Relaxed structures: Cs3BiSbBr9

Shear strain was applied to Cs3BiSbBr9 between [11-20] and [1-100]. The strain is the decrease of the right angle between them, in hundredths of a radian. Only the atoms relaxed in the strained cells.

Cs3BiSbBr9 (P3m1), relaxed in r2SCAN+D3(BJ) (VASP):
{"group": "P3m1", "cell": {"a": 7.907, "c": 9.762}, "sites": [["Bi", "1c", "2/3", "1/3", 0.1899], ["Br", "3d", 0.17, 0.3399, 0.6613], ["Br", "3d", 0.3277, 0.1639, 0.341], ["Br", "3d", 0.5001, 0.0002, 0.9982], ["Cs", "1a", 0, 0, 0.0071], ["Cs", "1b", "1/3", "2/3", 0.3302], ["Cs", "1c", "2/3", "1/3", 0.6644], ["Sb", "1b", "1/3", "2/3", 0.8069]]}

Cs3BiSbBr9 (P3m1), +1.12% shear strain between [11-20] and [1-100], relaxed in PBEsol (VASP):
14
Lattice="3.9815 6.8521 0 3.9051 -6.8079 0 0 0 -9.7207" pbc="T T T"
Br 1.954 -3.405 -9.7
Br 5.895 -3.38 -9.697
Br 3.946 0.02 -9.699
Sb 3.921 -2.255 -7.865
Br 3.921 -4.485 -6.426
Br 1.988 -1.138 -6.431
Br 5.851 -1.141 -6.422
Cs 3.959 2.299 -6.435
Br 1.959 1.139 -3.308
Br 5.969 1.144 -3.307
Br 3.968 4.613 -3.308
Cs 3.926 -2.255 -3.242
Bi 3.964 2.299 -1.829
Cs 0.005 0 -0.097

Cs3BiSbBr9 (P3m1), +2.25% shear strain between [11-20] and [1-100], relaxed in PBEsol (VASP):
14
Lattice="4.0201 6.8744 0 3.8665 -6.7856 0 0 0 -9.7207" pbc="T T T"
Br 1.939 -3.395 -9.704
Br 3.952 0.042 -9.699
Br 2.013 3.44 -9.693
Sb 3.898 -2.232 -7.865
Br 3.892 -4.462 -6.426
Br 1.956 -1.116 -6.443
Br 5.818 -1.12 -6.409
Cs 3.974 2.321 -6.435
Br 1.983 1.161 -3.312
Br 5.993 1.169 -3.305
Br 3.996 4.636 -3.307
Cs 3.908 -2.233 -3.242
Bi 3.986 2.321 -1.829
Cs 0.013 0 -0.098

Cs3BiSbBr9 (P3m1), +3.38% shear strain between [11-20] and [1-100], relaxed in PBEsol (VASP):
14
Lattice="4.0587 6.8966 0 3.8279 -6.7634 0 0 0 -9.7207" pbc="T T T"
Br 1.929 -3.384 -9.715
Br 3.97 0.061 -9.703
Br 2.041 3.445 -9.677
Sb 3.874 -2.21 -7.864
Br 1.922 -1.093 -6.458
Br 3.858 -4.439 -6.426
Br 5.784 -1.1 -6.393
Cs 3.986 2.345 -6.433
Br 2.006 1.182 -3.314
Br 6.015 1.201 -3.308
Br 4.017 4.659 -3.305
Cs 3.887 -2.213 -3.239
Bi 4.009 2.343 -1.829
Cs 0.021 0.002 -0.1

Cs3BiSbBr9 (P3m1), +3.38% shear strain between [11-20] and [1-100], relaxed in r2SCAN+D3(BJ) (VASP):
14
Lattice="4.0693 6.9147 0 3.8379 -6.781 0 0 0 -9.7596" pbc="T T T"
Br 1.927 -3.395 -9.755
Br 3.975 0.068 -9.744
Br 2.046 3.458 -9.727
Sb 3.886 -2.216 -7.874
Br 3.873 -4.452 -6.454
Br 1.935 -1.1 -6.472
Cs 4.001 2.35 -6.483
Br 5.808 -1.1 -6.429
Br 2.005 1.182 -3.329
Br 6.026 1.204 -3.332
Br 4.029 4.671 -3.328
Cs 3.899 -2.218 -3.221
Bi 4.017 2.35 -1.853
Cs 0.017 0.001 -0.075
